Relaxed structures: GaS

In GaS, every S atom was replaced by Se or Te. Each began in the structure of GaS, and the atoms and the lattice relaxed within its symmetry.

GaS (P63/mmc), relaxed in r2SCAN+D3(BJ) (our DFT code):
{"group": "P6_3/mmc", "cell": {"a": 3.58, "c": 15.505}, "sites": [["Ga", "4e", 0, 0, 0.1715], ["S", "4f", "1/3", "2/3", 0.1026]]}

GaS (P63/mmc), relaxed in rVV10 (our DFT code):
{"group": "P6_3/mmc", "cell": {"a": 3.655, "c": 15.402}, "sites": [["Ga", "4e", 0, 0, 0.1695], ["S", "4f", "1/3", "2/3", 0.0991]]}

GaS (P63/mmc), relaxed in r2SCAN+D3(BJ)-ATM (our DFT code):
{"group": "P6_3/mmc", "cell": {"a": 3.584, "c": 15.606}, "sites": [["Ga", "4e", 0, 0, 0.1719], ["S", "4f", "1/3", "2/3", 0.1035]]}

GaS (P63/mmc), relaxed in HSE06+D3(BJ) (our DFT code):
{"group": "P6_3/mmc", "cell": {"a": 3.56, "c": 15.153}, "sites": [["Ga", "4e", 0, 0, 0.1696], ["S", "4f", "1/3", "2/3", 0.0991]]}

GaSe (P63/mmc), relaxed in rVV10 (our DFT code):
{"group": "P6_3/mmc", "cell": {"a": 3.851, "c": 15.887}, "sites": [["Ga", "4e", 0, 0, 0.172], ["Se", "4f", "1/3", "2/3", 0.098]]}

GaSe (P63/mmc), relaxed in LDA (GPAW):
{"group": "P6_3/mmc", "cell": {"a": 3.73, "c": 15.524}, "sites": [["Ga", "4e", 0, 0, 0.1723], ["Se", "4f", "1/3", "2/3", 0.0971]]}

GaSe (P63/mmc), relaxed in r2SCAN+D3(BJ)-ATM (our DFT code):
{"group": "P6_3/mmc", "cell": {"a": 3.761, "c": 16.143}, "sites": [["Ga", "4e", 0, 0, 0.1747], ["Se", "4f", "1/3", "2/3", 0.1032]]}

GaSe (P63/mmc), relaxed in HSE06+D3(BJ) (our DFT code):
{"group": "P6_3/mmc", "cell": {"a": 3.733, "c": 15.588}, "sites": [["Ga", "4e", 0, 0, 0.1721], ["Se", "4f", "1/3", "2/3", 0.0981]]}

GaTe (P63/mmc), relaxed in rVV10 (our DFT code):
{"group": "P6_3/mmc", "cell": {"a": 4.188, "c": 16.529}, "sites": [["Ga", "4e", 0, 0, 0.175], ["Te", "4f", "1/3", "2/3", 0.0985]]}

GaTe (P63/mmc), relaxed in LDA (GPAW):
{"group": "P6_3/mmc", "cell": {"a": 4.037, "c": 16.098}, "sites": [["Ga", "4e", 0, 0, 0.1752], ["Te", "4f", "1/3", "2/3", 0.0976]]}

GaTe (P63/mmc), relaxed in r2SCAN+D3(BJ)-ATM (our DFT code):
{"group": "P6_3/mmc", "cell": {"a": 4.082, "c": 16.966}, "sites": [["Ga", "4e", 0, 0, 0.1784], ["Te", "4f", "1/3", "2/3", 0.1048]]}

GaTe (P63/mmc), relaxed in HSE06+D3(BJ) (our DFT code):
{"group": "P6_3/mmc", "cell": {"a": 4.042, "c": 16.164}, "sites": [["Ga", "4e", 0, 0, 0.1751], ["Te", "4f", "1/3", "2/3", 0.098]]}

GaSe (P63/mmc), held on the lattice of GaS, relaxed in r2SCAN+D3(BJ) (our DFT code):
{"group": "P6_3/mmc", "cell": {"a": 3.58, "c": 15.504}, "sites": [["Ga", "4e", 0, 0, 0.1729], ["Se", "4f", "1/3", "2/3", 0.0946]]}

GaSe (P63/mmc), held on the lattice of GaS, relaxed in rVV10 (our DFT code):
{"group": "P6_3/mmc", "cell": {"a": 3.655, "c": 15.402}, "sites": [["Ga", "4e", 0, 0, 0.1713], ["Se", "4f", "1/3", "2/3", 0.0912]]}

GaSe (P63/mmc), held on the lattice of GaS, relaxed in LDA (GPAW):
{"group": "P6_3/mmc", "cell": {"a": 3.56, "c": 15.096}, "sites": [["Ga", "4e", 0, 0, 0.1713], ["Se", "4f", "1/3", "2/3", 0.0898]]}

GaSe (P63/mmc), held on the lattice of GaS, relaxed in r2SCAN+D3(BJ)-ATM (our DFT code):
{"group": "P6_3/mmc", "cell": {"a": 3.584, "c": 15.606}, "sites": [["Ga", "4e", 0, 0, 0.1732], ["Se", "4f", "1/3", "2/3", 0.0953]]}

GaSe (P63/mmc), held on the lattice of GaS, relaxed in HSE06+D3(BJ) (our DFT code):
{"group": "P6_3/mmc", "cell": {"a": 3.56, "c": 15.154}, "sites": [["Ga", "4e", 0, 0, 0.1712], ["Se", "4f", "1/3", "2/3", 0.0912]]}
